Relaxed structures: Sc2Rh3Ga

One point defect at a time was put into Sc2Rh3Ga: Sc vacancy (site 1 of 3); Rh vacancy (next to 3 Ga and 5 Sc). The perfect cell has 36 atoms. Its lattice was held, and the atoms relaxed.

Sc2Rh3Ga (P-3m1), relaxed in PBEsol:
{"group": "P-3m1", "cell": {"a": 4.403, "c": 10.774}, "sites": [["Ga", "2d", "1/3", "2/3", 0.6649], ["Rh", "2c", 0, 0, 0.2539], ["Rh", "2d", "1/3", "2/3", 0.4202], ["Rh", "2d", "1/3", "2/3", 0.9135], ["Sc", "1a", 0, 0, 0], ["Sc", "1b", 0, 0, 0.5], ["Sc", "2d", "1/3", "2/3", 0.1773]]}

A neutral Sc vacancy (site 1 of 3) in Sc2Rh3Ga (P-3m1), 36-atom cell, relaxed in r2SCAN:
{"group": "P-31m", "cell": {"a": 7.674, "c": 10.848}, "sites": [["Ga", "6k", 0, 0.3355, 0.666], ["Rh", "2e", 0, 0, 0.2586], ["Rh", "4h", "1/3", "2/3", 0.2538], ["Rh", "6k", 0, 0.3336, 0.4186], ["Rh", "6k", 0, 0.3365, 0.9127], ["Sc", "1b", 0, 0, 0.5], ["Sc", "2c", "1/3", "2/3", 0], ["Sc", "2d", "1/3", "2/3", 0.5], ["Sc", "6k", 0, 0.3228, 0.1712]]}

A neutral Sc vacancy (site 1 of 3) in Sc2Rh3Ga (P-3m1), 36-atom cell, relaxed in PBEsol:
{"group": "P-31m", "cell": {"a": 7.627, "c": 10.774}, "sites": [["Ga", "6k", 0, 0.335, 0.6662], ["Rh", "2e", 0, 0, 0.2571], ["Rh", "4h", "1/3", "2/3", 0.2534], ["Rh", "6k", 0, 0.3335, 0.4185], ["Rh", "6k", 0, 0.3353, 0.9134], ["Sc", "1b", 0, 0, 0.5], ["Sc", "2c", "1/3", "2/3", 0], ["Sc", "2d", "1/3", "2/3", 0.5], ["Sc", "6k", 0, 0.3236, 0.1708]]}

A neutral Rh vacancy (next to 3 Ga and 5 Sc) in Sc2Rh3Ga (P-3m1), 36-atom cell, relaxed in r2SCAN:
{"group": "P31m", "cell": {"a": 7.674, "c": 10.848}, "sites": [["Ga", "3c", 0, 0.3391, 0.6648], ["Ga", "3c", 0, 0.6677, 0.3349], ["Rh", "1a", 0, 0, 0.2601], ["Rh", "2b", "1/3", "2/3", 0.2539], ["Rh", "2b", "1/3", "2/3", 0.7456], ["Rh", "3c", 0, 0.3279, 0.4211], ["Rh", "3c", 0, 0.3399, 0.9124], ["Rh", "3c", 0, 0.663, 0.5779], ["Rh", "3c", 0, 0.6686, 0.0869], ["Sc", "1a", 0, 0, 0.005], ["Sc", "1a", 0, 0, 0.519], ["Sc", "2b", "1/3", "2/3", 0.4985], ["Sc", "2b", "1/3", "2/3", 0.9971], ["Sc", "3c", 0, 0.3339, 0.1784], ["Sc", "3c", 0, 0.6876, 0.8168]]}

A neutral Rh vacancy (next to 3 Ga and 5 Sc) in Sc2Rh3Ga (P-3m1), 36-atom cell, relaxed in PBEsol:
{"group": "P31m", "cell": {"a": 7.627, "c": 10.774}, "sites": [["Ga", "3c", 0, 0.3383, 0.6651], ["Ga", "3c", 0, 0.6673, 0.3346], ["Rh", "1a", 0, 0, 0.2598], ["Rh", "2b", "1/3", "2/3", 0.2535], ["Rh", "2b", "1/3", "2/3", 0.7461], ["Rh", "3c", 0, 0.3276, 0.421], ["Rh", "3c", 0, 0.3406, 0.9129], ["Rh", "3c", 0, 0.6627, 0.578], ["Rh", "3c", 0, 0.6687, 0.0864], ["Sc", "1a", 0, 0, 0.0045], ["Sc", "1a", 0, 0, 0.5195], ["Sc", "2b", "1/3", "2/3", 0.4985], ["Sc", "2b", "1/3", "2/3", 0.9972], ["Sc", "3c", 0, 0.3337, 0.1777], ["Sc", "3c", 0, 0.6879, 0.8174]]}
